Relaxed structures: Nb4VIr5

Films of Nb4VIr5 with (110) faces were cut to different thicknesses. Each has the bulk's composition, and bare surfaces. The in-plane lattice was held at the bulk's, and all atoms relaxed.

Nb4VIr5 (P4/mmm), relaxed in r2SCAN+SOC:
{"group": "P4/mmm", "cell": {"a": 2.841, "c": 19.059}, "sites": [["Ir", "1d", 0.5, 0.5, 0.5], ["Ir", "2h", 0.5, 0.5, 0.0872], ["Ir", "2h", 0.5, 0.5, 0.2957], ["Nb", "2g", 0, 0, 0.1941], ["Nb", "2g", 0, 0, 0.3977], ["V", "1a", 0, 0, 0]]}

The (110) surface of Nb4VIr5 (P4/mmm), 4.0 Å film, relaxed in r2SCAN:
20
Lattice="19.0251 0 0 0 4.0226 0 0 0 14.9961" pbc="T T F"
V 0 2.011 6.398
Nb 7.558 2.011 6.485
Nb 11.467 2.011 6.485
Ir 1.492 0 6.601
Ir 5.658 0 6.636
Ir 9.513 0 6.635
Ir 13.367 0 6.636
Ir 17.533 0 6.601
Nb 3.632 2.011 6.568
Nb 15.394 2.011 6.568
Nb 3.632 0 8.428
Nb 15.394 0 8.428
Ir 1.492 2.011 8.395
Ir 5.658 2.011 8.36
Ir 9.513 2.011 8.362
Ir 13.367 2.011 8.36
Ir 17.533 2.011 8.395
Nb 7.558 0 8.512
Nb 11.467 0 8.512
V 0 0 8.598

The (110) surface of Nb4VIr5 (P4/mmm), 4.0 Å film, relaxed in PBEsol:
20
Lattice="18.9836 0 0 0 3.9922 0 0 0 14.9961" pbc="T T F"
V 0 1.996 6.385
Nb 7.528 1.996 6.514
Nb 11.455 1.996 6.514
Ir 1.49 0 6.606
Ir 9.492 0 6.648
Ir 17.493 0 6.606
Nb 3.586 1.996 6.554
Nb 15.397 1.996 6.554
Ir 5.574 0 6.652
Ir 13.409 0 6.652
Ir 5.574 1.996 8.344
Ir 9.492 1.996 8.348
Ir 13.409 1.996 8.344
Nb 3.586 0 8.442
Nb 15.397 0 8.442
Ir 1.49 1.996 8.39
Ir 17.493 1.996 8.39
Nb 7.528 0 8.482
Nb 11.455 0 8.482
V 0 0 8.612

The (110) surface of Nb4VIr5 (P4/mmm), 4.0 Å film, relaxed in r2SCAN+SOC:
20
Lattice="19.0594 0 0 0 4.0185 0 0 0 14.9961" pbc="T T F"
V 0 2.009 6.386
Nb 7.576 2.009 6.492
Nb 11.484 2.009 6.492
Ir 1.489 0 6.599
Ir 9.53 0 6.638
Ir 17.571 0 6.599
Nb 3.606 2.009 6.558
Nb 15.453 2.009 6.558
Ir 5.632 0 6.654
Ir 13.428 0 6.654
Ir 5.632 2.009 8.343
Ir 13.428 2.009 8.343
Nb 3.606 0 8.439
Nb 15.453 0 8.439
Ir 1.489 2.009 8.397
Ir 9.53 2.009 8.358
Ir 17.571 2.009 8.397
Nb 7.576 0 8.504
Nb 11.484 0 8.504
V 0 0 8.61

The (110) surface of Nb4VIr5 (P4/mmm), 6.0 Å film, relaxed in r2SCAN:
30
Lattice="19.0251 0 0 0 4.0226 0 0 0 16.9922" pbc="T T F"
Nb 4.067 2.011 6.443
Nb 7.721 2.011 6.353
Nb 11.304 2.011 6.353
Nb 14.958 2.011 6.443
Ir 1.648 0 6.623
Ir 5.688 0 6.579
Ir 9.513 0 6.557
Ir 13.337 0 6.579
Ir 17.377 0 6.623
V 0 2.011 6.81
V 0 0 8.496
Nb 3.686 0 8.496
Nb 7.612 0 8.496
Nb 11.413 0 8.496
Nb 15.339 0 8.496
Ir 1.885 2.011 8.496
Ir 5.671 2.011 8.496
Ir 9.513 2.011 8.496
Ir 13.354 2.011 8.496
Ir 17.14 2.011 8.496
V 0 2.011 10.182
Ir 1.648 0 10.369
Ir 5.688 0 10.413
Ir 9.513 0 10.435
Ir 13.337 0 10.413
Ir 17.377 0 10.369
Nb 4.067 2.011 10.549
Nb 14.958 2.011 10.549
Nb 7.721 2.011 10.639
Nb 11.304 2.011 10.639

The (110) surface of Nb4VIr5 (P4/mmm), 6.0 Å film, relaxed in PBEsol:
30
Lattice="18.9836 0 0 0 3.9922 0 0 0 16.9922" pbc="T T F"
Nb 7.639 1.996 6.436
Nb 11.344 1.996 6.436
Nb 3.912 1.996 6.504
Nb 15.071 1.996 6.504
Ir 1.681 0 6.632
Ir 5.648 0 6.586
Ir 9.492 0 6.575
Ir 13.336 0 6.586
Ir 17.303 0 6.632
V 0 1.996 6.774
V 0 0 8.496
Nb 3.703 0 8.496
Nb 7.583 0 8.496
Nb 11.4 0 8.496
Nb 15.28 0 8.496
Ir 1.84 1.996 8.496
Ir 5.674 1.996 8.496
Ir 9.492 1.996 8.496
Ir 13.31 1.996 8.496
Ir 17.144 1.996 8.496
V 0 1.996 10.219
Ir 1.681 0 10.36
Ir 5.648 0 10.406
Ir 9.492 0 10.417
Ir 13.336 0 10.406
Ir 17.303 0 10.36
Nb 3.912 1.996 10.488
Nb 15.071 1.996 10.488
Nb 7.639 1.996 10.556
Nb 11.344 1.996 10.556

The (110) surface of Nb4VIr5 (P4/mmm), 6.0 Å film, relaxed in r2SCAN+SOC:
30
Lattice="19.0594 0 0 0 4.0185 0 0 0 16.9922" pbc="T T F"
Nb 7.743 2.009 6.337
Nb 11.316 2.009 6.337
Nb 4.086 2.009 6.445
Nb 14.973 2.009 6.445
Ir 1.645 0 6.628
Ir 5.712 0 6.581
Ir 9.53 0 6.556
Ir 13.347 0 6.581
Ir 17.415 0 6.628
V 0 2.009 6.814
V 0 0 8.496
Nb 3.694 0 8.496
Nb 7.631 0 8.496
Nb 11.428 0 8.496
Nb 15.365 0 8.496
Ir 1.894 2.009 8.496
Ir 5.689 2.009 8.496
Ir 9.53 2.009 8.496
Ir 13.37 2.009 8.496
Ir 17.165 2.009 8.496
V 0 2.009 10.178
Ir 1.645 0 10.364
Ir 5.712 0 10.411
Ir 9.53 0 10.437
Ir 13.347 0 10.411
Ir 17.415 0 10.364
Nb 4.086 2.009 10.547
Nb 14.973 2.009 10.547
Nb 7.743 2.009 10.655
Nb 11.316 2.009 10.655

The (110) surface of Nb4VIr5 (P4/mmm), 8.0 Å film, relaxed in r2SCAN+SOC:
40
Lattice="19.0594 0 0 0 4.0185 0 0 0 18.9883" pbc="T T F"
Nb 4.036 2.009 6.402
Nb 7.723 2.009 6.364
Nb 11.336 2.009 6.364
Nb 15.023 2.009 6.402
Ir 1.605 0 6.645
Ir 5.672 0 6.562
Ir 9.53 0 6.56
Ir 13.388 0 6.562
Ir 17.455 0 6.645
V 0 2.009 6.722
Nb 3.706 0 8.448
Nb 15.354 0 8.448
Nb 7.593 0 8.483
Nb 11.466 0 8.483
Ir 1.793 2.009 8.5
Ir 5.65 2.009 8.506
Ir 9.53 2.009 8.496
Ir 13.409 2.009 8.506
Ir 17.266 2.009 8.5
V 0 0 8.627
V 0 2.009 10.361
Ir 1.793 0 10.488
Ir 5.65 0 10.483
Ir 9.53 0 10.492
Ir 13.409 0 10.483
Ir 17.266 0 10.488
Nb 3.706 2.009 10.54
Nb 7.593 2.009 10.505
Nb 11.466 2.009 10.505
Nb 15.354 2.009 10.54
V 0 0 12.266
Ir 1.605 2.009 12.344
Ir 17.455 2.009 12.344
Ir 5.672 2.009 12.426
Ir 9.53 2.009 12.428
Ir 13.388 2.009 12.426
Nb 4.036 0 12.586
Nb 7.723 0 12.624
Nb 11.336 0 12.624
Nb 15.023 0 12.586
